Relaxed structures: Si13C

The amount of P in Si13C was varied, by putting it in place of one Si atom (site 3 of 7) in cells of 28 and 14 atoms. In each cell the atoms and the lattice relaxed.

Si13C (Imm2), relaxed in mBEEF (VASP):
{"group": "Imm2", "cell": {"a": 3.722, "b": 26.189, "c": 5.261}, "sites": [["C", "2b", 0, 0.5, 0.7347], ["Si", "2a", 0, 0, 0.4356], ["Si", "4d", 0, 0.0647, 0.7458], ["Si", "4d", 0, 0.1402, 0.5121], ["Si", "4d", 0, 0.2144, 0.754], ["Si", "4d", 0, 0.2888, 0.5109], ["Si", "4d", 0, 0.364, 0.7514], ["Si", "4d", 0, 0.4411, 0.5155]]}

Si13C (Imm2), relaxed in HSE06 (our DFT code):
{"group": "Imm2", "cell": {"a": 3.727, "b": 26.283, "c": 5.273}, "sites": [["C", "2b", 0, 0.5, 0.2654], ["Si", "2a", 0, 0, 0.5663], ["Si", "4d", 0, 0.0646, 0.2546], ["Si", "4d", 0, 0.1403, 0.4873], ["Si", "4d", 0, 0.2146, 0.2457], ["Si", "4d", 0, 0.2891, 0.4886], ["Si", "4d", 0, 0.3643, 0.2486], ["Si", "4d", 0, 0.4414, 0.4844]]}

Si13C (Imm2), relaxed in AM05 (SIESTA):
{"group": "Imm2", "cell": {"a": 3.737, "b": 26.375, "c": 5.283}, "sites": [["C", "2b", 0, 0.5, 0.7375], ["Si", "2a", 0, 0, 0.4294], ["Si", "4d", 0, 0.0639, 0.7448], ["Si", "4d", 0, 0.1399, 0.5141], ["Si", "4d", 0, 0.2146, 0.7534], ["Si", "4d", 0, 0.2894, 0.5129], ["Si", "4d", 0, 0.3648, 0.7508], ["Si", "4d", 0, 0.4416, 0.5155]]}

P substituting for Si (site 3 of 7) in Si13C (Imm2), 3.85% P, relaxed in r2SCAN (our DFT code):
28
Lattice="-3.7572 0.0046 5.2138 3.7577 0.0043 5.2142 1.8782 13.135 2.6182" pbc="T T T"
Si -0.006 1.667 1.339
Si 0 3.666 2.547
Si 1.877 3.567 3.912
Si 1.871 7.515 3.898
Si 1.888 11.481 3.917
C 1.877 0.011 3.961
Si 1.879 1.538 5.14
Si 1.903 9.491 5.136
Si -1.877 1.51 5.155
Si -1.88 5.531 5.16
Si 1.88 5.549 5.161
Si 1.928 13.133 5.623
Si 3.757 5.63 6.503
Si 0 5.651 6.503
Si 0 9.607 6.485
Si 3.757 9.579 6.525
Si 0.006 1.679 6.555
C 0.002 13.072 6.615
P 0.001 11.578 7.742
Si 3.758 11.616 7.718
Si -0.001 3.683 7.762
Si 0 7.626 7.772
Si 3.757 7.594 7.763
Si 1.879 3.546 9.121
Si 1.886 7.509 9.114
Si 1.87 11.485 9.132
Si 1.855 9.49 10.35
Si 1.827 13.139 10.837

P substituting for Si (site 3 of 7) in Si13C (Imm2), 3.85% P, relaxed in PBEsol (our DFT code):
28
Lattice="-3.74 0.0031 5.2007 3.7405 0.0033 5.201 1.8705 13.1106 2.6084" pbc="T T T"
Si -0.01 1.651 1.339
Si 0.001 3.657 2.533
C 1.869 0.012 3.944
Si 1.869 3.548 3.902
Si 1.861 7.496 3.887
Si 1.878 11.475 3.907
Si -1.869 1.489 5.145
Si 1.87 1.526 5.125
Si -1.87 5.507 5.14
Si 1.871 5.53 5.14
Si 1.897 9.476 5.112
Si 1.911 13.11 5.628
Si 0.009 1.663 6.542
Si 0.001 5.648 6.486
Si 3.74 5.622 6.484
Si 0.001 9.602 6.463
Si 3.741 9.573 6.507
C 0.003 13.04 6.592
Si 0 3.676 7.735
Si 0.001 7.624 7.746
Si 3.74 7.587 7.734
P 0.001 11.561 7.722
Si 3.741 11.604 7.695
Si -0.041 0.004 8.22
Si 1.872 3.518 9.1
Si 1.879 7.485 9.09
Si 1.863 11.475 9.11
Si 1.845 9.472 10.312

P substituting for Si (site 3 of 7) in Si13C (Imm2), 3.85% P, relaxed in mBEEF (VASP):
28
Lattice="-3.7418 0.0051 5.1944 3.7421 0.0051 5.1946 1.8709 13.0627 2.61" pbc="T T T"
Si -0.005 1.657 1.334
Si 0.001 3.644 2.54
C 1.87 0.012 3.941
Si 1.871 3.552 3.897
Si 1.862 7.477 3.884
Si 1.881 11.419 3.9
Si -1.869 1.503 5.138
Si 1.873 1.532 5.12
Si -1.872 5.505 5.144
Si 1.872 5.523 5.144
Si 1.894 9.442 5.12
Si 1.918 13.059 5.603
Si 0.009 1.669 6.529
Si 0 5.619 6.479
Si 3.741 5.598 6.48
Si 3.742 9.525 6.499
Si -0.001 9.554 6.463
C 0.001 12.995 6.593
Si 0 3.661 7.735
Si -0.001 7.583 7.746
Si 3.741 7.552 7.736
P 0.001 11.513 7.715
Si 3.743 11.552 7.689
Si 1.872 3.53 9.088
Si 1.877 7.472 9.08
Si 1.862 11.423 9.094
Si 1.847 9.442 10.313
Si 1.823 13.066 10.797

P substituting for Si (site 3 of 7) in Si13C (Imm2), 3.85% P, relaxed in HSE06 (our DFT code):
28
Lattice="-3.7529 0.0043 5.2036 3.7528 0.0037 5.2036 1.8752 13.1066 2.6118" pbc="T T T"
Si -0.007 1.652 1.338
Si 0 3.653 2.538
C 1.874 0.011 3.948
Si 1.874 3.553 3.904
Si 1.866 7.499 3.889
Si 1.884 11.467 3.905
Si -1.876 1.495 5.145
Si 1.876 1.526 5.129
Si -1.877 5.515 5.147
Si 1.876 5.535 5.148
Si 1.9 9.476 5.121
Si 1.92 13.103 5.628
Si 0.007 1.665 6.544
Si 0 5.64 6.49
Si 3.752 5.617 6.487
Si 0 9.595 6.472
Si 3.752 9.565 6.509
C 0.001 13.038 6.597
Si -0.002 3.671 7.744
Si 3.752 7.581 7.743
P 0 11.559 7.726
Si 3.752 11.598 7.699
Si 0 7.615 7.757
Si 1.877 3.528 9.102
Si 1.885 7.492 9.095
Si 1.867 11.47 9.111
Si 1.852 9.475 10.325
Si 1.829 13.109 10.832

P substituting for Si (site 3 of 7) in Si13C (Imm2), 3.85% P, relaxed in AM05 (SIESTA):
28
Lattice="-3.7619 0.0041 5.2173 3.7621 0.0041 5.2174 1.8808 13.158 2.6189" pbc="T T T"
Si -0.009 1.652 1.343
Si 0.001 3.666 2.542
C 1.879 0.014 3.948
Si 1.88 3.561 3.914
Si 1.872 7.526 3.901
Si 1.888 11.523 3.92
Si 1.881 1.532 5.143
Si 1.908 9.516 5.13
Si -1.88 1.497 5.163
Si -1.881 5.528 5.158
Si 1.881 5.551 5.158
Si 1.921 13.156 5.654
Si 3.762 5.641 6.506
Si 0 5.666 6.509
Si 0 9.636 6.484
Si 3.762 9.608 6.53
Si 0.009 1.665 6.563
C 0.002 13.091 6.605
P 0.001 11.602 7.75
Si 3.762 11.647 7.721
Si -0.001 3.685 7.761
Si 3.761 7.615 7.761
Si 0.001 7.651 7.773
Si 1.882 3.533 9.129
Si 1.89 7.516 9.121
Si 1.874 11.525 9.139
Si 1.854 9.513 10.347
Si 1.84 13.163 10.871

P substituting for Si (site 3 of 7) in Si13C (Imm2), 7.69% P, relaxed in r2SCAN (our DFT code):
14
Lattice="3.8218 0 0 0 0.0155 5.1209 1.9109 -13.0547 -2.5988" pbc="T T T"
Si 1.911 -11.431 -1.256
Si 1.911 -7.443 -1.324
Si 1.911 -9.412 -0.078
Si 1.911 -5.465 -0.075
P 1.911 -1.536 -0.101
Si 3.822 -5.571 1.24
Si 3.822 -1.589 1.196
Si 3.822 -9.535 1.253
Si 3.822 -3.565 2.434
Si 3.822 -11.564 2.49
Si 3.822 -7.544 2.49
Si 3.822 -0.038 3.026
Si 1.911 -3.47 3.774
C 1.911 -0.058 3.904

P substituting for Si (site 3 of 7) in Si13C (Imm2), 7.69% P, relaxed in PBEsol (our DFT code):
14
Lattice="3.8163 0 0 0 0.0159 5.0944 1.9081 -13.0221 -2.5864" pbc="T T T"
Si 1.908 -7.418 -1.318
Si 1.908 -11.423 -1.246
Si 1.908 -9.394 -0.086
Si 1.908 -5.439 -0.08
P 1.908 -1.524 -0.099
Si 3.816 -9.531 1.245
Si 3.816 -5.559 1.234
Si 3.816 -1.555 1.188
Si 3.816 -3.543 2.409
Si 3.816 -11.555 2.479
Si 3.816 -7.537 2.471
Si 3.816 -0.038 3.047
Si 1.908 -3.445 3.75
C 1.908 -0.063 3.874

P substituting for Si (site 3 of 7) in Si13C (Imm2), 7.69% P, relaxed in mBEEF (VASP):
14
Lattice="3.8006 0 0 0 0.0179 5.1036 1.9003 -12.9781 -2.5964" pbc="T T T"
Si 1.9 -11.367 -1.254
Si 1.9 -7.401 -1.321
Si 1.9 -9.36 -0.079
Si 1.9 -5.434 -0.076
P 1.9 -1.527 -0.105
Si 3.801 -9.477 1.246
Si 3.801 -5.532 1.235
Si 3.801 -1.574 1.179
Si 3.801 -3.536 2.423
Si 3.801 -11.496 2.478
Si 3.801 -7.495 2.48
Si 3.801 -0.043 3.016
Si 1.9 -3.445 3.76
C 1.9 -0.06 3.89

P substituting for Si (site 3 of 7) in Si13C (Imm2), 7.69% P, relaxed in HSE06 (our DFT code):
14
Lattice="3.8074 0 0 0 0.0127 5.1065 1.9037 -13.0588 -2.5844" pbc="T T T"
Si 1.904 -7.447 -1.314
Si 1.904 -11.441 -1.249
Si 1.904 -9.42 -0.078
Si 1.904 -5.467 -0.071
P 1.904 -1.531 -0.105
Si 3.807 -5.572 1.245
Si 3.807 -1.585 1.201
Si 3.807 -9.545 1.255
Si 3.807 -3.564 2.43
Si 3.807 -11.578 2.482
Si 3.807 -7.55 2.484
Si 3.807 -0.032 3.019
Si 1.904 -3.472 3.774
C 1.904 -0.063 3.889

P substituting for Si (site 3 of 7) in Si13C (Imm2), 7.69% P, relaxed in AM05 (SIESTA):
14
Lattice="3.8319 0 0 0 0.017 5.1178 1.9159 -13.0642 -2.6008" pbc="T T T"
Si 1.916 -11.464 -1.252
Si 1.916 -7.445 -1.325
Si 1.916 -9.428 -0.087
Si 1.916 -5.459 -0.08
P 1.916 -1.532 -0.099
Si 3.832 -9.56 1.249
Si 3.832 -5.575 1.239
Si 3.832 -1.554 1.192
Si 3.832 -3.55 2.418
Si 3.832 -11.588 2.491
Si 3.832 -7.56 2.482
Si 3.832 -0.039 3.064
Si 1.916 -3.459 3.764
C 1.916 -0.058 3.885
